Relaxed structures: LiH2N

The amount of Ni in a sheet of LiH2N was varied, by putting it in place of one Li atom in cells of 48, 32 and 16 atoms. In each cell the atoms and the in-plane lattice relaxed.

A sheet of LiH2N, relaxed in HSE06:
8
Lattice="3.7802 -0.0068 0 -0.428 3.3758 0 0 0 16.4102" pbc="T T F"
H 3.192 0.691 6.519
H 2.05 2.675 6.519
N 2.835 -0.005 7.172
Li 0.945 -0.002 8.013
Li 2.621 1.683 8.397
N 0.731 1.686 9.238
H 0.374 0.99 9.891
H 1.088 2.382 9.891

Ni substituting for Li in a sheet of LiH2N, 8.33% Ni, spin-polarized, relaxed in HSE06:
48
Lattice="6.6017 6.922 0 -7.8583 3.4718 0 0 0 16.4102" pbc="T T F"
H -1.202 0.711 6.094
H -4.796 2.759 6.094
H -1.813 2.903 6.521
H 2.635 4.135 6.542
H -2.031 6.257 6.542
H 2.417 7.489 6.521
H -0.925 4.184 6.556
H -4.702 4.283 6.564
H 5.305 6.109 6.564
H 1.528 6.208 6.556
H 1.929 2.737 6.67
H -1.326 7.655 6.67
Ni -6.928 3.471 6.845
N -5.04 3.373 6.869
N 5.643 7.019 6.869
N -1.38 3.533 7.195
N 1.984 6.859 7.195
N 2.337 3.468 7.252
N -1.734 6.924 7.252
Li -3.627 6.932 7.996
Li -3.234 3.528 8.084
Li 3.838 6.864 8.084
Li 0.468 3.504 8.151
Li 0.136 6.888 8.151
Li -1.082 1.722 8.274
Li 1.686 8.67 8.274
Li -1.571 5.214 8.439
Li 2.175 5.178 8.439
Li -5.427 5.548 8.754
Li -1.828 8.316 8.754
N -2.999 1.735 9.103
N -3.49 5.217 9.283
N 0.302 5.196 9.316
N 4.093 5.175 9.283
N 0.571 1.935 9.429
N 0.032 8.457 9.429
H 0.476 0.948 9.658
H 0.128 9.444 9.658
H -2.449 2.284 9.764
H 3.052 8.108 9.764
H -3.792 4.48 9.922
H 4.395 5.912 9.922
H -0.014 4.482 9.97
H 3.696 4.517 9.953
H -3.093 5.875 9.953
H 0.617 5.91 9.97
H 0.52 2.369 10.349
H 0.083 8.023 10.349

Ni substituting for Li in a sheet of LiH2N, 8.33% Ni, spin-polarized, relaxed in PBEsol:
48
Lattice="6.7265 6.5831 0 -7.9691 3.2661 0 0 0 16.4102" pbc="T T F"
H -1.011 0.724 6.317
H -5.069 2.547 6.317
H -1.734 2.68 6.45
H 2.38 7.173 6.45
H 2.773 3.931 6.499
H -4.862 4.121 6.548
H 5.508 5.733 6.548
H -2.127 5.922 6.499
H 1.951 2.568 6.594
H -0.994 4.07 6.599
H 1.64 5.784 6.599
H -1.305 7.286 6.594
N -5.109 3.259 7.064
N 5.756 6.595 7.064
N -1.376 3.31 7.182
N 2.417 3.265 7.2
N 2.022 6.543 7.182
N -1.771 6.588 7.2
Ni -7.025 3.268 7.378
Li -3.241 3.317 8.03
Li 0.517 3.263 8.036
Li 3.887 6.536 8.03
Li -3.661 6.56 8.024
Li 0.13 6.591 8.036
Li -1.124 1.626 8.388
Li 1.77 8.227 8.388
Li -5.388 4.906 8.484
Li 2.214 4.9 8.482
Li -1.568 4.953 8.482
Li -1.935 8.214 8.484
N -3.04 1.635 9.211
N 0.682 1.633 9.268
N -3.486 4.917 9.299
N 0.323 4.927 9.284
N 4.133 4.936 9.299
N -0.036 8.221 9.268
H 0.367 0.789 9.766
H 0.28 9.064 9.766
H -2.598 2.29 9.874
H -3.754 4.158 9.943
H 0.042 4.183 9.941
H 0.604 5.671 9.941
H 4.401 5.696 9.943
H 3.244 7.563 9.874
H 1.084 2.193 10.039
H 3.818 4.221 9.97
H -3.172 5.632 9.97
H -0.438 7.66 10.039

Ni substituting for Li in a sheet of LiH2N, 8.33% Ni, spin-polarized, relaxed in r2SCAN:
48
Lattice="6.63 6.801 0 -7.8749 3.3949 0 0 0 16.4102" pbc="T T F"
H -1.209 0.648 6.178
H -4.801 2.748 6.178
H -1.782 2.811 6.512
H 2.707 4.037 6.522
H -2.087 6.16 6.522
H 2.402 7.386 6.512
H 1.902 2.691 6.626
H -0.894 4.093 6.575
H -4.732 4.284 6.574
H 5.352 5.913 6.574
H 1.514 6.104 6.575
H -1.282 7.506 6.626
N -5.03 3.38 6.949
N 5.65 6.817 6.949
Ni -6.942 3.395 6.954
N -1.355 3.431 7.201
N 2.364 3.379 7.223
N -1.744 6.817 7.223
N 1.975 6.766 7.201
Li -3.627 6.796 8.033
Li 0.503 3.39 8.149
Li -3.21 3.461 8.084
Li 3.83 6.736 8.084
Li 0.117 6.807 8.149
Li -1.088 1.664 8.317
Li 1.708 8.533 8.317
Li -1.551 5.128 8.422
Li 2.171 5.069 8.422
Li -5.385 5.236 8.609
Li -1.87 8.356 8.609
N -3.005 1.698 9.14
N -3.447 5.11 9.287
N 0.31 5.098 9.299
N 4.067 5.086 9.287
N 0.633 1.791 9.378
N -0.013 8.406 9.378
H 0.416 0.845 9.69
H 0.204 9.351 9.69
H -2.483 2.276 9.802
H 3.103 7.921 9.802
H -3.736 4.387 9.947
H 3.7 4.392 9.938
H -3.08 5.805 9.938
H 4.356 5.81 9.947
H -0.062 4.411 9.955
H 0.682 5.786 9.955
H 0.735 2.281 10.269
H -0.115 7.916 10.269

Ni substituting for Li in a sheet of LiH2N, 12.5% Ni, spin-polarized, relaxed in HSE06 (doubtful: the cells may differ in a second way, such as a distortion that only some of them made, so their differences needn't come from the stated change):
32
Lattice="2.854 6.9086 0 -7.4869 0.0613 0 0 0 16.4102" pbc="T T F"
H -1.598 6.285 6.022
H 1.571 6.318 6.363
H -4.46 0.839 6.642
H -0.815 0.892 6.608
H -1.815 2.731 6.618
H -0.794 3.905 6.573
H -5.648 2.849 6.691
H -4.726 4.124 6.65
N -1.705 6.77 6.911
N -0.925 0.011 7.107
N -1.315 3.352 7.253
N -5.172 3.496 7.32
Ni -3.617 6.566 7.36
Li -2.845 0.057 8.014
Li -3.221 3.44 8.075
Li -1.595 5.184 8.192
Li 0.485 3.451 8.309
Li 2.018 5.262 8.311
Li -1.095 1.707 8.574
Li -5.045 2.074 8.79
N -3.438 5.297 9.048
N 0.203 5.288 9.247
N -3.074 1.723 9.268
N 0.62 1.952 9.605
H -4.071 4.78 9.661
H -2.982 5.906 9.725
H -6.88 1.011 9.782
H -3.415 0.991 9.891
H -0.227 4.656 9.921
H 0.591 5.983 9.884
H -2.677 2.365 9.954
H 0.591 2.352 10.54

Ni substituting for Li in a sheet of LiH2N, 12.5% Ni, spin-polarized, relaxed in PBEsol (doubtful: the cells may differ in a second way, such as a distortion that only some of them made, so their differences needn't come from the stated change):
32
Lattice="2.8748 6.7384 0 -7.4801 0.0343 0 0 0 16.4102" pbc="T T F"
H -1.659 6.135 6.059
H 1.688 6.18 6.32
H -0.8 3.792 6.545
H -1.845 2.616 6.609
H -5.644 2.718 6.621
H -4.689 3.999 6.6
H -4.49 0.881 6.683
H -0.774 0.948 6.683
N -1.714 6.629 6.964
N -0.89 0.02 7.125
N -1.312 3.229 7.244
N -5.154 3.358 7.267
Ni -3.591 6.422 7.414
Li -2.832 0.046 8.001
Li -3.237 3.328 8.07
Li -1.571 5.026 8.206
Li 0.505 3.32 8.26
Li 2.02 5.112 8.268
Li -1.09 1.642 8.634
Li -5.048 1.884 8.724
N -3.414 5.193 9.034
N 0.227 5.127 9.241
N -3.067 1.648 9.282
N 0.638 1.892 9.623
H -4.124 4.794 9.676
H -2.888 5.78 9.699
H -6.875 0.911 9.799
H -3.406 0.92 9.93
H -0.129 4.435 9.918
H 0.573 5.854 9.885
H -2.722 2.345 9.961
H 0.676 2.299 10.566

Ni substituting for Li in a sheet of LiH2N, 12.5% Ni, spin-polarized, relaxed in r2SCAN (doubtful: the cells may differ in a second way, such as a distortion that only some of them made, so their differences needn't come from the stated change):
32
Lattice="2.8551 6.8269 0 -7.4795 0.0563 0 0 0 16.4102" pbc="T T F"
H -1.629 6.183 6.073
H 1.604 6.214 6.379
H -4.448 0.844 6.629
H -0.82 0.889 6.602
H -1.832 2.69 6.63
H -0.801 3.856 6.567
H -4.716 4.06 6.608
H -5.662 2.801 6.662
N -1.709 6.707 6.947
N -0.917 0.013 7.118
N -1.317 3.308 7.258
N -5.171 3.444 7.287
Ni -3.611 6.525 7.372
Li -2.836 0.056 8.03
Li -3.241 3.397 8.072
Li -1.585 5.11 8.217
Li 0.491 3.394 8.291
Li 2.023 5.186 8.299
Li -1.082 1.667 8.586
Li -5.052 1.944 8.714
N -3.433 5.261 9.039
N -3.068 1.694 9.263
N 0.217 5.211 9.253
N 0.633 1.921 9.613
H -4.088 4.79 9.671
H -2.957 5.876 9.7
H -6.89 0.985 9.839
H -3.415 0.993 9.921
H -2.687 2.374 9.925
H -0.186 4.559 9.928
H 0.587 5.916 9.891
H 0.654 2.365 10.53

Ni substituting for Li in a sheet of LiH2N, 25% Ni, spin-polarized, relaxed in HSE06:
16
Lattice="3.3355 3.673 0 -3.928 3.4341 0 0 0 16.4102" pbc="T T F"
H -0.784 2.793 6.27
H 2.007 4.374 6.27
H 2.017 2.823 6.627
H -0.793 4.344 6.627
Ni -3.02 3.464 6.883
N -1.141 3.446 6.965
N 2.365 3.72 6.965
Li 0.612 3.583 8.273
Li -1.056 1.747 8.427
Li -1.352 5.3 9.023
N 0.684 1.992 9.453
N 0.54 5.175 9.453
H 0.546 1.006 9.662
H -2.659 2.488 9.662
H 0.519 2.424 10.36
H 0.704 4.743 10.36

Ni substituting for Li in a sheet of LiH2N, 25% Ni, spin-polarized, relaxed in PBEsol:
16
Lattice="3.3354 3.5877 0 -3.8471 3.2803 0 0 0 16.4102" pbc="T T F"
H -0.693 2.643 6.343
H 1.976 4.302 6.343
H 2.026 2.692 6.541
H -0.742 4.253 6.541
N -1.12 3.373 6.934
N 2.403 3.572 6.934
Ni -2.949 3.319 6.997
Li 0.642 3.472 8.262
Li -1.026 1.679 8.49
Li -1.282 5.113 8.861
N 0.704 1.93 9.455
N 0.58 5.015 9.455
H 0.594 0.933 9.689
H -2.646 2.424 9.689
H 0.59 2.379 10.374
H 0.694 4.566 10.374
